Relaxed structures: AlBN2

One point defect at a time was put into AlBN2: N vacancy (next to 1 Al and 3 B); B-on-Al antisite; H interstitial. The perfect cell has 36 atoms. Its lattice was held, and the atoms relaxed.

A neutral H interstitial in AlBN2 (P3m1), 36-atom cell, relaxed in PBEsol (VASP):
37
Lattice="0 4.9383 4.6654 -4.2767 2.4691 -4.6654 -4.2767 -2.4691 4.6654" pbc="T T T"
Al -4.366 2.477 -3.695
H -4.445 2.253 -1.257
N -3.38 4.473 -0.546
N -1.934 2.392 -0.434
N -4.702 2.069 -0.284
B -6.77 0.489 0.097
B -4.425 5.187 0.14
B -4.367 0.678 0.229
B -2.078 1.152 0.24
B -2.809 3.357 0.199
B -5.778 2.901 0.285
N -7.036 0.698 1.52
N -4.263 5.678 1.546
N -1.542 0.884 1.572
N -5.715 3.169 1.742
N -2.873 3.306 1.693
N -4.275 0.703 1.764
Al -7.185 2.284 2.37
Al -4.244 2.383 2.434
Al -1.374 2.535 2.389
Al -5.661 4.857 2.38
Al -2.844 4.972 2.401
Al -5.728 -0.063 2.504
Al -2.833 -0.067 2.596
N -3.687 -1.891 3.976
N -1.27 3.323 4.094
N -2.653 0.834 4.182
N -4.546 2.393 4.246
N -5.552 4.688 4.296
N -3.006 5.047 4.301
B -2.44 3.742 4.847
B -3.858 1.263 4.865
B -5.364 3.332 4.925
N -4.186 0.823 6.23
N -2.71 3.335 6.216
N -5.637 3.242 6.364
Al -4.148 2.462 7.02
